Relaxed structures: BaIrS2

Superlattices of BaIrS2 and BaAgS2 were built with (001) interfaces. Each has n planes of Ir and then n of Ag, and n was varied. Indices refer to the conventional cell of the ordered crystal (Cmcm). Each stands free: its atoms and lattice relaxed, so the two kinds of layer share one in-plane lattice. The two pure crystals are given unstrained, in the same structure.

BaIrS2 (Cmcm), relaxed in r2SCAN+rVV10 (our DFT code):
{"group": "Cmcm", "cell": {"a": 6.613, "b": 10.76, "c": 5.486}, "sites": [["Ba", "4c", 0, 0.3497, 0.75], ["Ir", "4a", 0, 0, 0], ["S", "8g", 0.2372, 0.0985, 0.75]]}

BaIrS2 (Cmcm), relaxed in HSE06 (our DFT code):
{"group": "Cmcm", "cell": {"a": 6.672, "b": 10.802, "c": 5.496}, "sites": [["Ba", "4c", 0, 0.3493, 0.75], ["Ir", "4a", 0, 0, 0], ["S", "8g", 0.2343, 0.0972, 0.75]]}

BaIrS2 (Cmcm), relaxed in HSE12+SOC (our DFT code):
{"group": "Cmcm", "cell": {"a": 6.714, "b": 10.805, "c": 5.461}, "sites": [["Ba", "4c", 0, 0.3496, 0.75], ["Ir", "4a", 0, 0, 0], ["S", "8g", 0.2344, 0.0977, 0.75]]}

BaIrS2 (Cmcm), relaxed in LDA (SIESTA):
{"group": "Cmcm", "cell": {"a": 6.441, "b": 10.558, "c": 5.465}, "sites": [["Ba", "4c", 0, 0.3499, 0.75], ["Ir", "4a", 0, 0, 0], ["S", "8g", 0.2419, 0.1004, 0.75]]}

Ba2AgIrS4 (C2/m), 1 + 1 superlattice, relaxed in PBEsol (our DFT code):
{"group": "C2/m", "cell": {"a": 10.673, "b": 6.694, "c": 5.522, "beta": 93.49}, "sites": [["Ag", "2c", 0, 0, 0.5], ["Ba", "4i", 0.1486, 0.5, 0.7543], ["Ir", "2a", 0, 0, 0], ["S", "8j", 0.1039, 0.2451, 0.2377]]}

Ba2AgIrS4 (C2/m), 1 + 1 superlattice, relaxed in r2SCAN+rVV10 (our DFT code):
{"group": "C2/m", "cell": {"a": 10.752, "b": 6.827, "c": 5.524, "beta": 93.44}, "sites": [["Ag", "2c", 0, 0, 0.5], ["Ba", "4i", 0.1481, 0.5, 0.7529], ["Ir", "2a", 0, 0, 0], ["S", "8j", 0.1047, 0.2427, 0.2357]]}

Ba2AgIrS4 (C2/m), 1 + 1 superlattice, relaxed in HSE06 (our DFT code):
{"group": "C2/m", "cell": {"a": 10.689, "b": 6.876, "c": 5.658, "beta": 92.72}, "sites": [["Ag", "2c", 0, 0, 0.5], ["Ba", "4i", 0.1503, 0.5, 0.7571], ["Ir", "2a", 0, 0, 0], ["S", "8j", 0.0984, 0.2389, 0.2386]]}

Ba2AgIrS4 (C2/m), 1 + 1 superlattice, relaxed in HSE12+SOC (our DFT code):
{"group": "C2/m", "cell": {"a": 10.827, "b": 6.953, "c": 5.646, "beta": 93.6}, "sites": [["Ag", "2c", 0, 0, 0.5], ["Ba", "4i", 0.1463, 0.5, 0.7591], ["Ir", "2a", 0, 0, 0], ["S", "8j", 0.1065, 0.2398, 0.2197]]}

Ba2AgIrS4 (C2/m), 1 + 1 superlattice, relaxed in LDA (SIESTA):
{"group": "C2/m", "cell": {"a": 10.594, "b": 6.613, "c": 5.502, "beta": 93.73}, "sites": [["Ag", "2c", 0, 0, 0.5], ["Ba", "4i", 0.1484, 0.5, 0.7528], ["Ir", "2a", 0, 0, 0], ["S", "8j", 0.1062, 0.2486, 0.2364]]}

Ba2AgIrS4 (Amm2), 2 + 2 superlattice, relaxed in PBEsol (our DFT code):
{"group": "Amm2", "cell": {"a": 10.911, "b": 6.774, "c": 10.699}, "sites": [["Ag", "4c", 0.3733, 0, 0.0203], ["Ba", "2a", 0, 0, 0.3431], ["Ba", "2b", 0.5, 0, 0.36], ["Ba", "4c", 0.2468, 0, 0.6492], ["Ir", "4c", 0.1174, 0, 0.9784], ["S", "4d", 0, 0.2339, 0.087], ["S", "4e", 0.5, 0.2351, 0.6209], ["S", "8f", 0.2442, 0.2424, 0.8963]]}

Ba2AgIrS4 (Amm2), 2 + 2 superlattice, relaxed in r2SCAN+rVV10 (our DFT code):
{"group": "Amm2", "cell": {"a": 10.948, "b": 6.882, "c": 10.784}, "sites": [["Ag", "4c", 0.1266, 0, 0.02], ["Ba", "2a", 0, 0, 0.3605], ["Ba", "2b", 0.5, 0, 0.3428], ["Ba", "4c", 0.2536, 0, 0.6487], ["Ir", "4c", 0.3837, 0, 0.9784], ["S", "4d", 0, 0.2368, 0.6218], ["S", "4e", 0.5, 0.2325, 0.0881], ["S", "8f", 0.2576, 0.2402, 0.8957]]}

Ba2AgIrS4 (Amm2), 2 + 2 superlattice, relaxed in HSE06 (our DFT code):
{"group": "Amm2", "cell": {"a": 11.09, "b": 6.925, "c": 10.81}, "sites": [["Ag", "4c", 0.3736, 0, 0.0183], ["Ba", "2a", 0, 0, 0.344], ["Ba", "2b", 0.5, 0, 0.3594], ["Ba", "4c", 0.249, 0, 0.6494], ["Ir", "4c", 0.1145, 0, 0.9785], ["S", "4d", 0, 0.2293, 0.0866], ["S", "4e", 0.5, 0.238, 0.6195], ["S", "8f", 0.2406, 0.2376, 0.898]]}

Ba2AgIrS4 (Amm2), 2 + 2 superlattice, relaxed in HSE12+SOC (our DFT code):
{"group": "Amm2", "cell": {"a": 11.077, "b": 6.929, "c": 10.808}, "sites": [["Ag", "4c", 0.1262, 0, 0.0186], ["Ba", "2a", 0, 0, 0.359], ["Ba", "2b", 0.5, 0, 0.3447], ["Ba", "4c", 0.2507, 0, 0.6491], ["Ir", "4c", 0.3853, 0, 0.9784], ["S", "4d", 0, 0.2372, 0.6193], ["S", "4e", 0.5, 0.2288, 0.0878], ["S", "8f", 0.2603, 0.2376, 0.8975]]}

Ba2AgIrS4 (Amm2), 2 + 2 superlattice, relaxed in LDA (SIESTA):
{"group": "Amm2", "cell": {"a": 10.869, "b": 6.697, "c": 10.605}, "sites": [["Ag", "4c", 0.1272, 0, 0.0218], ["Ba", "2a", 0, 0, 0.3602], ["Ba", "2b", 0.5, 0, 0.3416], ["Ba", "4c", 0.2545, 0, 0.6485], ["Ir", "4c", 0.3822, 0, 0.9788], ["S", "4d", 0, 0.2312, 0.6227], ["S", "4e", 0.5, 0.237, 0.0887], ["S", "8f", 0.256, 0.2455, 0.8943]]}

BaAgS2 (Cmcm), relaxed in r2SCAN (our DFT code):
{"group": "Cmcm", "cell": {"a": 6.884, "b": 10.927, "c": 5.644}, "sites": [["Ag", "4a", 0, 0, 0], ["Ba", "4c", 0, 0.3539, 0.75], ["S", "8g", 0.2484, 0.3914, 0.25]]}

BaAgS2 (Cmcm), relaxed in PBEsol (our DFT code):
{"group": "Cmcm", "cell": {"a": 6.71, "b": 10.775, "c": 5.594}, "sites": [["Ag", "4a", 0, 0, 0], ["Ba", "4c", 0, 0.3536, 0.75], ["S", "8g", 0.2447, 0.3915, 0.25]]}

BaAgS2 (Cmcm), relaxed in r2SCAN+rVV10 (our DFT code):
{"group": "Cmcm", "cell": {"a": 6.835, "b": 10.85, "c": 5.608}, "sites": [["Ag", "4a", 0, 0, 0], ["Ba", "4c", 0, 0.3541, 0.75], ["S", "8g", 0.2469, 0.3904, 0.25]]}

BaAgS2 (Cmcm), relaxed in HSE06 (our DFT code):
{"group": "Cmcm", "cell": {"a": 6.845, "b": 10.895, "c": 5.678}, "sites": [["Ag", "4a", 0, 0, 0], ["Ba", "4c", 0, 0.3543, 0.75], ["S", "8g", 0.2481, 0.3919, 0.25]]}

BaAgS2 (Cmcm), relaxed in HSE12+SOC (our DFT code):
{"group": "Cmcm", "cell": {"a": 6.87, "b": 10.879, "c": 5.651}, "sites": [["Ag", "4a", 0, 0, 0], ["Ba", "4c", 0, 0.3546, 0.75], ["S", "8g", 0.2497, 0.3916, 0.25]]}

BaAgS2 (Cmcm), relaxed in LDA (SIESTA):
{"group": "Cmcm", "cell": {"a": 6.632, "b": 10.698, "c": 5.594}, "sites": [["Ag", "4a", 0, 0, 0], ["Ba", "4c", 0, 0.353, 0.75], ["S", "8g", 0.2403, 0.3903, 0.25]]}
